Relaxed structures: TiNbWN3

One point defect at a time was put into TiNbWN3: W-on-Ti antisite; O interstitial. The perfect cell has 36 atoms. Its lattice was held, and the atoms relaxed.

TiNbWN3 (P-6), relaxed in r2SCAN:
{"group": "P-6", "cell": {"a": 5.0, "c": 2.816}, "sites": [["N", "3k", 0.3419, 0.3399, 0.5], ["Nb", "1a", 0, 0, 0], ["Ti", "1c", "1/3", "2/3", 0], ["W", "1e", "2/3", "1/3", 0]]}

TiNbWN3 (P-6), relaxed in PBEsol:
{"group": "P-6", "cell": {"a": 4.972, "c": 2.801}, "sites": [["N", "3j", 0.3417, 0.0016, 0], ["Nb", "1b", 0, 0, 0.5], ["Ti", "1d", "1/3", "2/3", 0.5], ["W", "1f", "2/3", "1/3", 0.5]]}

A neutral W-on-Ti antisite in TiNbWN3 (P-6), 36-atom cell, relaxed in r2SCAN:
{"group": "R3", "cell": {"a": 8.66, "c": 16.895}, "sites": [["N", "9b", 0.1055, 0.2198, 0.0001], ["N", "9b", 0.1057, 0.2201, 0.8331], ["N", "9b", 0.1062, 0.2193, 0.333], ["N", "9b", 0.1062, 0.2192, 0.1672], ["N", "9b", 0.1062, 0.2214, 0.5004], ["N", "9b", 0.1064, 0.2216, 0.6662], ["Nb", "9b", 0.0002, 0.6663, 0.5833], ["Nb", "9b", 0.0006, 0.667, 0.75], ["Ti", "3a", 0, 0, 0.0821], ["Ti", "3a", 0, 0, 0.4182], ["Ti", "3a", 0, 0, 0.5836], ["Ti", "3a", 0, 0, 0.7497], ["Ti", "3a", 0, 0, 0.9163], ["W", "3a", 0, 0, 0.2501], ["W", "9b", 0.0002, 0.334, 0.5833], ["W", "9b", 0.0008, 0.3336, 0.75]]}

A neutral W-on-Ti antisite in TiNbWN3 (P-6), 36-atom cell, relaxed in PBEsol:
{"group": "R3", "cell": {"a": 8.612, "c": 16.804}, "sites": [["N", "9b", 0.1056, 0.2196, 0.3334], ["N", "9b", 0.1057, 0.2199, 0.1664], ["N", "9b", 0.1063, 0.2212, 0.8337], ["N", "9b", 0.1063, 0.2193, 0.6665], ["N", "9b", 0.1064, 0.2193, 0.5004], ["N", "9b", 0.1064, 0.2214, 0.9996], ["Nb", "9b", 0.0003, 0.6663, 0.9167], ["Nb", "9b", 0.0006, 0.667, 0.0833], ["Ti", "3a", 0, 0, 0.083], ["Ti", "3a", 0, 0, 0.2497], ["Ti", "3a", 0, 0, 0.4155], ["Ti", "3a", 0, 0, 0.7515], ["Ti", "3a", 0, 0, 0.9169], ["W", "3a", 0, 0, 0.5834], ["W", "9b", 0.0003, 0.334, 0.9167], ["W", "9b", 0.0007, 0.3336, 0.0833]]}

A neutral O interstitial in TiNbWN3 (P-6), 36-atom cell, relaxed in r2SCAN:
37
Lattice="4.9997 0 5.6318 -2.4998 4.3298 5.6318 -2.4998 -4.3298 5.6318" pbc="T T T"
Nb 0.018 -0.01 1.417
N -0.853 -1.465 2.818
N 1.743 -0.098 2.817
N -0.847 1.499 2.82
Nb 0.011 -0.011 4.223
N -0.85 -1.474 5.641
N -0.848 1.489 5.624
N 1.713 -0.028 5.66
W 0.059 -3.007 6.956
Ti -2.538 -1.372 7.015
Nb 0.006 0.072 7.006
W 2.521 1.445 7.046
W -2.507 1.475 7.035
Ti 0.02 2.871 7.037
Ti 2.493 -1.445 7.056
N 1.66 -2.882 8.45
N -1.152 -0.852 8.44
N -3.361 0.077 8.443
N -0.846 1.531 8.443
N 1.677 2.839 8.447
O -0.826 -2.172 8.454
N 1.7 0.027 8.453
Ti 2.498 -1.438 9.849
W 0.067 -3.012 9.944
Ti -2.538 -1.383 9.867
Nb 0.012 0.067 9.877
W -2.512 1.477 9.852
W 2.519 1.451 9.859
Ti 0.017 2.87 9.857
N -0.832 -1.483 11.241
N -3.305 -0.023 11.235
N 1.682 -2.863 11.281
N 1.709 0.02 11.267
N -0.826 1.478 11.255
N 1.661 2.848 11.273
Nb 0.005 0 12.667
Nb 0.005 0.003 15.49

A neutral O interstitial in TiNbWN3 (P-6), 36-atom cell, relaxed in PBEsol:
37
Lattice="4.9722 0 5.6012 -2.4861 4.3061 5.6012 -2.4861 -4.3061 5.6012" pbc="T T T"
Nb 0.017 -0.011 1.409
N -0.848 -1.457 2.803
N 1.732 -0.097 2.801
N -0.847 1.484 2.805
Nb 0.011 -0.011 4.2
N -0.843 -1.466 5.609
N 1.705 -0.029 5.626
N -0.843 1.481 5.594
W 0.057 -2.986 6.92
Ti -2.518 -1.368 6.979
Ti 2.481 -1.437 7.017
Nb 0.01 0.07 6.968
W 2.508 1.438 7.007
W -2.491 1.465 6.998
Ti 0.021 2.856 6.997
N 1.649 -2.862 8.404
O -0.86 -2.164 8.408
N -1.145 -0.835 8.395
N 1.694 0.027 8.407
N -3.341 0.075 8.398
N -0.839 1.524 8.398
N 1.666 2.825 8.401
Ti -2.518 -1.378 9.812
Ti 2.487 -1.43 9.797
Nb 0.016 0.065 9.824
W 2.506 1.443 9.806
W -2.495 1.466 9.799
Ti 0.018 2.855 9.805
W 0.066 -2.991 9.887
N 1.675 -2.847 11.219
N -0.826 -1.474 11.182
N -3.288 -0.024 11.176
N 1.702 0.017 11.207
N -0.82 1.472 11.195
N 1.65 2.834 11.213
Nb 0.005 0 12.599
Nb 0.004 0.002 15.406
